Relaxed structures: Ru2PtNi

In Ru2PtNi, every Pt atom was replaced by Co or Ir. Each began in the structure of Ru2PtNi, and the atoms and the lattice relaxed within its symmetry.

Ru2PtNi (P-6m2), relaxed in LDA (GPAW):
{"group": "P-6m2", "cell": {"a": 2.666, "c": 8.354}, "sites": [["Ni", "1e", "2/3", "1/3", 0], ["Pt", "1f", "2/3", "1/3", 0.5], ["Ru", "2h", "1/3", "2/3", 0.2353]]}

Ru2PtNi (P-6m2), relaxed in r2SCAN+rVV10 (VASP):
{"group": "P-6m2", "cell": {"a": 2.697, "c": 8.436}, "sites": [["Ni", "1e", "2/3", "1/3", 0], ["Pt", "1f", "2/3", "1/3", 0.5], ["Ru", "2h", "1/3", "2/3", 0.2351]]}

Ru2PtNi (P-6m2), relaxed in vdW-DF2 (SIESTA):
{"group": "P-6m2", "cell": {"a": 2.801, "c": 8.781}, "sites": [["Ni", "1e", "2/3", "1/3", 0], ["Pt", "1f", "2/3", "1/3", 0.5], ["Ru", "2h", "1/3", "2/3", 0.2342]]}

Ru2CoNi (P-6m2), spin-polarized, relaxed in LDA (GPAW):
{"group": "P-6m2", "cell": {"a": 2.59, "c": 8.01}, "sites": [["Co", "1f", "2/3", "1/3", 0.5], ["Ni", "1e", "2/3", "1/3", 0], ["Ru", "2h", "1/3", "2/3", 0.2536]]}

Ru2IrNi (P-6m2), relaxed in LDA (GPAW):
{"group": "P-6m2", "cell": {"a": 2.655, "c": 8.269}, "sites": [["Ir", "1f", "2/3", "1/3", 0.5], ["Ni", "1e", "2/3", "1/3", 0], ["Ru", "2h", "1/3", "2/3", 0.2417]]}

Ru2IrNi (P-6m2), relaxed in r2SCAN+rVV10 (VASP):
{"group": "P-6m2", "cell": {"a": 2.685, "c": 8.361}, "sites": [["Ir", "1f", "2/3", "1/3", 0.5], ["Ni", "1e", "2/3", "1/3", 0], ["Ru", "2h", "1/3", "2/3", 0.2414]]}

Ru2IrNi (P-6m2), relaxed in vdW-DF2 (SIESTA):
{"group": "P-6m2", "cell": {"a": 2.782, "c": 8.657}, "sites": [["Ir", "1f", "2/3", "1/3", 0.5], ["Ni", "1e", "2/3", "1/3", 0], ["Ru", "2h", "1/3", "2/3", 0.2427]]}

Ru2CoNi (P-6m2), held on the lattice of Ru2PtNi, spin-polarized, relaxed in PBEsol (VASP):
{"group": "P-6m2", "cell": {"a": 2.686, "c": 8.427}, "sites": [["Co", "1f", "2/3", "1/3", 0.5], ["Ni", "1e", "2/3", "1/3", 0], ["Ru", "2h", "1/3", "2/3", 0.2549]]}

Ru2CoNi (P-6m2), held on the lattice of Ru2PtNi, spin-polarized, relaxed in LDA (GPAW):
{"group": "P-6m2", "cell": {"a": 2.666, "c": 8.354}, "sites": [["Co", "1f", "2/3", "1/3", 0.5], ["Ni", "1e", "2/3", "1/3", 0], ["Ru", "2h", "1/3", "2/3", 0.2551]]}
